Relaxed structures: La3P2S

One point defect at a time was put into La3P2S: P vacancy; P-on-S antisite; La vacancy (next to 3 P and 3 S). The perfect cell has 54 atoms. Its lattice was held, and the atoms relaxed.

A neutral P vacancy in La3P2S (P-3m1), 54-atom cell, relaxed in r2SCAN:
{"group": "R3m", "cell": {"a": 12.767, "c": 31.181}, "sites": [["La", "3a", 0, 0, 0.3317], ["La", "3a", 0, 0, 0.6653], ["La", "3a", 0, 0, 0.9985], ["La", "9b", 0.1057, 0.5528, 0.8903], ["La", "9b", 0.111, 0.222, 0.8889], ["La", "9b", 0.111, 0.5555, 0.2222], ["La", "9b", 0.2193, 0.4387, 0.7779], ["La", "9b", 0.2218, 0.1109, 0.7793], ["La", "9b", 0.2222, 0.4444, 0.1127], ["La", "18c", 0.0005, 0.3338, 0.6653], ["P", "3a", 0, 0, 0.4986], ["P", "3a", 0, 0, 0.8319], ["P", "9b", 0.2211, 0.1106, 0.2787], ["P", "9b", 0.2217, 0.4435, 0.2788], ["P", "9b", 0.2222, 0.4444, 0.6125], ["P", "18c", 0.0018, 0.335, 0.8319], ["S", "9b", 0.1096, 0.5548, 0.3892], ["S", "9b", 0.1107, 0.2215, 0.0559], ["S", "9b", 0.1111, 0.2222, 0.3889]]}

A neutral P vacancy in La3P2S (P-3m1), 54-atom cell, relaxed in PBEsol:
{"group": "R3m", "cell": {"a": 12.592, "c": 30.69}, "sites": [["La", "3a", 0, 0, 0.3323], ["La", "3a", 0, 0, 0.6659], ["La", "3a", 0, 0, 0.9992], ["La", "9b", 0.1056, 0.5528, 0.8904], ["La", "9b", 0.1109, 0.5555, 0.2222], ["La", "9b", 0.111, 0.222, 0.8889], ["La", "9b", 0.219, 0.438, 0.7772], ["La", "9b", 0.2218, 0.1109, 0.7787], ["La", "9b", 0.2222, 0.4444, 0.1121], ["La", "18c", 0.0001, 0.3329, 0.9992], ["P", "3a", 0, 0, 0.4986], ["P", "3a", 0, 0, 0.832], ["P", "9b", 0.2211, 0.1106, 0.2786], ["P", "9b", 0.2216, 0.4433, 0.2787], ["P", "9b", 0.2222, 0.4444, 0.6124], ["P", "18c", 0.0018, 0.335, 0.8319], ["S", "9b", 0.1094, 0.5547, 0.3893], ["S", "9b", 0.1108, 0.2215, 0.0559], ["S", "9b", 0.1111, 0.2222, 0.3889]]}

A neutral P-on-S antisite in La3P2S (P-3m1), 54-atom cell, relaxed in r2SCAN:
{"group": "R-3m", "cell": {"a": 12.767, "c": 31.181}, "sites": [["La", "3b", 0, 0, 0.5], ["La", "6c", 0, 0, 0.1666], ["La", "18g", 0, 0.3334, 0.5], ["La", "18h", 0.11, 0.22, 0.0566], ["La", "18h", 0.1108, 0.5554, 0.3906], ["La", "18h", 0.111, 0.2221, 0.3906], ["P", "3a", 0, 0, 0], ["P", "18h", 0.1103, 0.5551, 0.5566], ["P", "18h", 0.1109, 0.2217, 0.557], ["P", "18h", 0.1111, 0.2222, 0.2237], ["S", "6c", 0, 0, 0.3333], ["S", "18f", 0, 0.3345, 0]]}

A neutral P-on-S antisite in La3P2S (P-3m1), 54-atom cell, relaxed in PBEsol:
{"group": "R-3m", "cell": {"a": 12.592, "c": 30.69}, "sites": [["La", "3b", 0, 0, 0.5], ["La", "6c", 0, 0, 0.1666], ["La", "18g", 0, 0.3334, 0.5], ["La", "18h", 0.1104, 0.2207, 0.0563], ["La", "18h", 0.1108, 0.5554, 0.39], ["La", "18h", 0.1111, 0.2221, 0.39], ["P", "3a", 0, 0, 0], ["P", "18h", 0.1104, 0.5552, 0.5565], ["P", "18h", 0.1108, 0.2216, 0.5569], ["P", "18h", 0.1111, 0.2222, 0.2236], ["S", "6c", 0, 0, 0.3333], ["S", "18f", 0, 0.3342, 0]]}

A neutral La vacancy (next to 3 P and 3 S) in La3P2S (P-3m1), 54-atom cell, relaxed in r2SCAN:
{"group": "R3m", "cell": {"a": 12.767, "c": 31.181}, "sites": [["La", "3a", 0, 0, 0.3316], ["La", "3a", 0, 0, 0.6648], ["La", "9b", 0.1096, 0.2191, 0.8904], ["La", "9b", 0.1109, 0.5554, 0.2222], ["La", "9b", 0.1111, 0.5555, 0.8888], ["La", "9b", 0.2198, 0.1099, 0.1114], ["La", "9b", 0.2221, 0.4443, 0.1129], ["La", "9b", 0.2221, 0.4443, 0.4462], ["La", "18c", 0.0048, 0.3374, 0.6647], ["P", "3a", 0, 0, 0.165], ["P", "3a", 0, 0, 0.4987], ["P", "3a", 0, 0, 0.832], ["P", "9b", 0.2178, 0.4356, 0.6107], ["P", "9b", 0.2218, 0.4436, 0.2796], ["P", "9b", 0.2221, 0.4443, 0.9458], ["P", "18c", 0.0013, 0.3335, 0.8317], ["S", "9b", 0.1011, 0.5506, 0.7246], ["S", "9b", 0.1107, 0.5554, 0.3888], ["S", "9b", 0.1109, 0.5554, 0.0554]]}

A neutral La vacancy (next to 3 P and 3 S) in La3P2S (P-3m1), 54-atom cell, relaxed in PBEsol:
{"group": "R3m", "cell": {"a": 12.592, "c": 30.69}, "sites": [["La", "3a", 0, 0, 0.3322], ["La", "3a", 0, 0, 0.6653], ["La", "9b", 0.1097, 0.2194, 0.8902], ["La", "9b", 0.1109, 0.5554, 0.2222], ["La", "9b", 0.111, 0.5555, 0.8888], ["La", "9b", 0.2199, 0.11, 0.1109], ["La", "9b", 0.2221, 0.1111, 0.4458], ["La", "9b", 0.2222, 0.4443, 0.4455], ["La", "18c", 0.0041, 0.3368, 0.6653], ["P", "3a", 0, 0, 0.1651], ["P", "3a", 0, 0, 0.499], ["P", "3a", 0, 0, 0.8321], ["P", "9b", 0.2182, 0.4364, 0.6109], ["P", "9b", 0.2218, 0.4436, 0.2795], ["P", "9b", 0.2221, 0.4443, 0.9458], ["P", "18c", 0.0014, 0.3334, 0.8318], ["S", "9b", 0.1021, 0.551, 0.7244], ["S", "9b", 0.1106, 0.5553, 0.3888], ["S", "9b", 0.1109, 0.5554, 0.0554]]}
